Computed properties of Cd2AsI (I-42d)

This crystal was built from Cd2AsBr (I-42d) by replacing Br by I.

The geometry is from HSE06 (our DFT code, 420 eV cutoff) under symmetry constraints. Single-point runs followed with r2SCAN+D3(BJ) (VASP). Values from r2SCAN (our DFT code) and the machine-learned potential PET-OMAD-S follow a separate relaxation.

Computing times, on virtual CPUs of a shared AMD EPYC server
Method | k-points | One run
HSE06 (our DFT code) | 5×5×5 | 57 s on 6 CPUs
r2SCAN (our DFT code) | 5×5×5 | 98 s on 1 CPU
r2SCAN+D3(BJ) (VASP) | 5×5×5 | not given
r2SCAN-L (VASP) | 5×5×5 | not given
HISS (our DFT code) | 3×3×3 | 85 s on 2 CPUs
PET-OMAD-S | n/a | under 1 s on 1 CPU
One run is the wall time to compute the 8-atom cell from scratch, at fixed geometry with those k-points, plus any analysis of its bands, orbitals and charges, which differs between methods. Semilocal runs correct the energies, forces and stresses of HISS (our DFT code) for a coarse k-mesh, and a single run's time leaves them out.

Spin-orbit coupling is left out of the properties listed below, though the crystal holds I. The formation energy's elemental references include the I2 molecule.

Tetragonal, I-42d (No. 122), with a = 6.513 Å, c = 12.985 Å
As 4a (0, 0, 0)
I 4b (0, 0, 1/2)
Cd 8d (1/4, 0.324, 0.3750)

Cd has 2 As at 2.57 and 2 I at 3.12 Å.

Property | Method and value
Band gap (eV) | HSE06 gives 1.46, r2SCAN gives 1.12, r2SCAN+D3(BJ) gives 1.09
Formation energy (eV/atom) | HSE06 gives −0.444, r2SCAN gives −0.458, PET-OMAD-S gives −0.294
Volume per atom (Å³) | HSE06 gives 34.43, r2SCAN gives 34.04, PET-OMAD-S gives 33.01
Bulk modulus (GPa) | PET-OMAD-S gives 32
Harmonic-mean electron mass (m_e) | r2SCAN gives 0.109, r2SCAN+D3(BJ) gives 0.106
Harmonic-mean hole mass (m_e) | r2SCAN gives 0.63, r2SCAN+D3(BJ) gives 0.64
Shear modulus (GPa) | PET-OMAD-S gives 11
Debye temperature from elasticity (K) | PET-OMAD-S gives 146

All-electron LDA in the program Elk disagrees on the band gap, giving 0.42 eV. Rev-vdW-DF2 in the program VASP disagrees on the band gap, giving 0.52 eV.

At 0 K, HSE06 finds no imaginary vibration at the zone centre.